Relaxed structures: AlN

A uniaxial stress strained AlN along [110]. Positive strain is tensile. The atoms and the rest of the lattice relaxed, so that the only stress is the imposed one.

AlN (Fm-3m), relaxed in LDA (ABINIT):
{"group": "Fm-3m", "cell": {"a": 4.004}, "sites": [["Al", "4a", 0, 0, 0], ["N", "4b", 0, 0, 0.5]]}

AlN (Fm-3m), relaxed in SCAN+rVV10 (VASP):
{"group": "Fm-3m", "cell": {"a": 4.024}, "sites": [["Al", "4a", 0, 0, 0], ["N", "4b", 0, 0, 0.5]]}

AlN (Fm-3m), relaxed in rSCAN (GPAW):
{"group": "Fm-3m", "cell": {"a": 4.039}, "sites": [["Al", "4a", 0, 0, 0], ["N", "4b", 0, 0, 0.5]]}

AlN (Fm-3m), relaxed in HSE12 (VASP):
{"group": "Fm-3m", "cell": {"a": 4.018}, "sites": [["Al", "4a", 0, 0, 0], ["N", "4b", 0, 0, 0.5]]}

AlN (Fm-3m), -1% uniaxial strain along [110], relaxed in HSE06 (VASP):
{"group": "Immm", "cell": {"a": 2.822, "b": 2.847, "c": 4.048}, "sites": [["Al", "2a", 0, 0, 0], ["N", "2c", 0, 0, 0.5]]}

AlN (Fm-3m), -1% uniaxial strain along [110], relaxed in PBEsol (VASP):
{"group": "Immm", "cell": {"a": 2.832, "b": 2.857, "c": 4.061}, "sites": [["Al", "2a", 0, 0, 0], ["N", "2c", 0, 0, 0.5]]}

AlN (Fm-3m), -1% uniaxial strain along [110], relaxed in r2SCAN (VASP):
{"group": "Immm", "cell": {"a": 2.824, "b": 2.849, "c": 4.051}, "sites": [["Al", "2a", 0, 0, 0], ["N", "2c", 0, 0, 0.5]]}

AlN (Fm-3m), -1% uniaxial strain along [110], relaxed in LDA (ABINIT):
{"group": "Immm", "cell": {"a": 2.803, "b": 2.828, "c": 4.019}, "sites": [["Al", "2a", 0, 0, 0], ["N", "2c", 0, 0, 0.5]]}

AlN (Fm-3m), -1% uniaxial strain along [110], relaxed in SCAN+rVV10 (VASP):
{"group": "Immm", "cell": {"a": 2.817, "b": 2.843, "c": 4.041}, "sites": [["Al", "2a", 0, 0, 0], ["N", "2c", 0, 0, 0.5]]}

AlN (Fm-3m), -1% uniaxial strain along [110], relaxed in rSCAN (GPAW):
{"group": "Immm", "cell": {"a": 2.827, "b": 2.852, "c": 4.056}, "sites": [["Al", "2a", 0, 0, 0], ["N", "2c", 0, 0, 0.5]]}

AlN (Fm-3m), -1% uniaxial strain along [110], relaxed in HSE12 (VASP):
{"group": "Immm", "cell": {"a": 2.812, "b": 2.838, "c": 4.035}, "sites": [["Al", "2a", 0, 0, 0], ["N", "2c", 0, 0, 0.5]]}

AlN (Fm-3m), -2% uniaxial strain along [110], relaxed in HSE06 (VASP):
{"group": "Immm", "cell": {"a": 2.793, "b": 2.844, "c": 4.066}, "sites": [["Al", "2a", 0, 0, 0], ["N", "2c", 0, 0, 0.5]]}

AlN (Fm-3m), -2% uniaxial strain along [110], relaxed in PBEsol (VASP):
{"group": "Immm", "cell": {"a": 2.803, "b": 2.855, "c": 4.078}, "sites": [["Al", "2a", 0, 0, 0], ["N", "2c", 0, 0, 0.5]]}

AlN (Fm-3m), -2% uniaxial strain along [110], relaxed in r2SCAN (VASP):
{"group": "Immm", "cell": {"a": 2.795, "b": 2.845, "c": 4.069}, "sites": [["Al", "2a", 0, 0, 0], ["N", "2c", 0, 0, 0.5]]}

AlN (Fm-3m), -2% uniaxial strain along [110], relaxed in LDA (ABINIT):
{"group": "Immm", "cell": {"a": 2.774, "b": 2.826, "c": 4.035}, "sites": [["Al", "2a", 0, 0, 0], ["N", "2c", 0, 0, 0.5]]}

AlN (Fm-3m), -2% uniaxial strain along [110], relaxed in SCAN+rVV10 (VASP):
{"group": "Immm", "cell": {"a": 2.789, "b": 2.84, "c": 4.058}, "sites": [["Al", "2a", 0, 0, 0], ["N", "2c", 0, 0, 0.5]]}

AlN (Fm-3m), -2% uniaxial strain along [110], relaxed in rSCAN (GPAW):
{"group": "Immm", "cell": {"a": 2.799, "b": 2.849, "c": 4.074}, "sites": [["Al", "2a", 0, 0, 0], ["N", "2c", 0, 0, 0.5]]}

AlN (Fm-3m), -2% uniaxial strain along [110], relaxed in HSE12 (VASP):
{"group": "Immm", "cell": {"a": 2.784, "b": 2.835, "c": 4.052}, "sites": [["Al", "2a", 0, 0, 0], ["N", "2c", 0, 0, 0.5]]}

AlN (Fm-3m), -3% uniaxial strain along [110], relaxed in HSE06 (VASP):
{"group": "Immm", "cell": {"a": 2.765, "b": 2.841, "c": 4.084}, "sites": [["Al", "2a", 0, 0, 0], ["N", "2c", 0, 0, 0.5]]}

AlN (Fm-3m), -3% uniaxial strain along [110], relaxed in PBEsol (VASP):
{"group": "Immm", "cell": {"a": 2.774, "b": 2.852, "c": 4.095}, "sites": [["Al", "2a", 0, 0, 0], ["N", "2c", 0, 0, 0.5]]}

AlN (Fm-3m), -3% uniaxial strain along [110], relaxed in r2SCAN (VASP):
{"group": "Immm", "cell": {"a": 2.767, "b": 2.843, "c": 4.086}, "sites": [["Al", "2a", 0, 0, 0], ["N", "2c", 0, 0, 0.5]]}

AlN (Fm-3m), -3% uniaxial strain along [110], relaxed in LDA (ABINIT):
{"group": "Immm", "cell": {"a": 2.746, "b": 2.824, "c": 4.051}, "sites": [["Al", "2a", 0, 0, 0], ["N", "2c", 0, 0, 0.5]]}

AlN (Fm-3m), -3% uniaxial strain along [110], relaxed in SCAN+rVV10 (VASP):
{"group": "Immm", "cell": {"a": 2.76, "b": 2.837, "c": 4.074}, "sites": [["Al", "2a", 0, 0, 0], ["N", "2c", 0, 0, 0.5]]}

AlN (Fm-3m), -3% uniaxial strain along [110], relaxed in rSCAN (GPAW):
{"group": "Immm", "cell": {"a": 2.77, "b": 2.846, "c": 4.092}, "sites": [["Al", "2a", 0, 0, 0], ["N", "2c", 0, 0, 0.5]]}

AlN (Fm-3m), -3% uniaxial strain along [110], relaxed in HSE12 (VASP):
{"group": "Immm", "cell": {"a": 2.756, "b": 2.833, "c": 4.069}, "sites": [["Al", "2a", 0, 0, 0], ["N", "2c", 0, 0, 0.5]]}

AlN (Fm-3m), -3% uniaxial strain along [110], other dimensions held, relaxed in HSE06 (VASP):
{"group": "Immm", "cell": {"a": 2.765, "b": 2.85, "c": 4.031}, "sites": [["Al", "2a", 0, 0, 0], ["N", "2c", 0, 0, 0.5]]}

AlN (Fm-3m), -3% uniaxial strain along [110], other dimensions held, relaxed in PBEsol (VASP):
{"group": "Immm", "cell": {"a": 2.774, "b": 2.86, "c": 4.045}, "sites": [["Al", "2a", 0, 0, 0], ["N", "2c", 0, 0, 0.5]]}

AlN (Fm-3m), -3% uniaxial strain along [110], other dimensions held, relaxed in r2SCAN (VASP):
{"group": "Immm", "cell": {"a": 2.767, "b": 2.852, "c": 4.034}, "sites": [["Al", "2a", 0, 0, 0], ["N", "2c", 0, 0, 0.5]]}

AlN (Fm-3m), -3% uniaxial strain along [110], other dimensions held, relaxed in LDA (ABINIT):
{"group": "Immm", "cell": {"a": 2.746, "b": 2.831, "c": 4.004}, "sites": [["Al", "2a", 0, 0, 0], ["N", "2c", 0, 0, 0.5]]}

AlN (Fm-3m), -3% uniaxial strain along [110], other dimensions held, relaxed in SCAN+rVV10 (VASP):
{"group": "Immm", "cell": {"a": 2.76, "b": 2.846, "c": 4.024}, "sites": [["Al", "2a", 0, 0, 0], ["N", "2c", 0, 0, 0.5]]}

AlN (Fm-3m), -3% uniaxial strain along [110], other dimensions held, relaxed in rSCAN (GPAW):
{"group": "Immm", "cell": {"a": 2.77, "b": 2.856, "c": 4.039}, "sites": [["Al", "2a", 0, 0, 0], ["N", "2c", 0, 0, 0.5]]}

AlN (Fm-3m), -3% uniaxial strain along [110], other dimensions held, relaxed in HSE12 (VASP):
{"group": "Immm", "cell": {"a": 2.756, "b": 2.841, "c": 4.018}, "sites": [["Al", "2a", 0, 0, 0], ["N", "2c", 0, 0, 0.5]]}
